Crystal record: As2NbTe3 (P-3m1)

As2NbTe3 was derived from Bi2SbTe3 (P-3m1) by replacing Bi by As, then replacing Sb by Nb.

Method
r2SCAN+rVV10: meta-GGA DFT (VASP), gave the structure
rev-vdW-DF2: plane-wave DFT (VASP), relaxed for itself
LDA: plane-wave DFT (GPAW), at the r2SCAN+rVV10 geometry

Computing times, on virtual CPUs of a shared Intel Xeon server
Method | k-points | One run
r2SCAN+rVV10 (VASP) | 9×9×2 | not given
rev-vdW-DF2 (VASP) | 9×9×2 | not given
LDA (GPAW) | 9×9×2 | 3.2 min on 2 CPUs
MS0 (VASP) | 9×9×2 | not given
MS2 (VASP) | 9×9×2 | not given
HSE06 (VASP) | 5×5×1 | not given
One run is the wall time to compute the 12-atom cell from scratch, at fixed geometry with those k-points, plus any analysis of its bands, orbitals and charges, which differs between methods.

An atom moved by 0.9 Å as the cell relaxed, so its bonds may not be those that it was built with. The cell's proportions changed by 29% as it relaxed. A machine-learned potential finds that this structure, once disturbed, distorts and gains at least 80 meV per atom. The density of states is a broadened average over interpolated bands, and can be 20% or more from the value at the Fermi level itself.

Structure
The crystal is trigonal (P-3m1). Its primitive cell in POSCAR format:
As2NbTe3
1.0
0 3.1708 1.8307
0 -3.1708 1.8307
26.4465 0 0
Nb Te As
2 6 4
Direct
0.3333 0.6667 0.5381
0.6667 0.3333 0.4619
0 0 0.3922
0 0 0.6078
0.3333 0.6667 0.06
0.6667 0.3333 0.94
0.3333 0.6667 0.7794
0.6667 0.3333 0.2206
0 0 0.1276
0 0 0.8724
0.3333 0.6667 0.287
0.6667 0.3333 0.713

Properties
Property | Method and value
Formation energy (eV/atom) | r2SCAN+rVV10 gives 0.157, rev-vdW-DF2 gives 0.140
Volume per atom (Å³) | r2SCAN+rVV10 gives 25.59, rev-vdW-DF2 gives 25.30
Density of states within 0.4 eV of E_F (states/eV per atom) | r2SCAN+rVV10 gives 0.47, rev-vdW-DF2 gives 0.52, LDA gives 0.51

It has no band gap in r2SCAN+rVV10, and the states at the Fermi level are mainly Te p, As p and Nb d.

Stability
In r2SCAN+rVV10 it is unstable against its elements.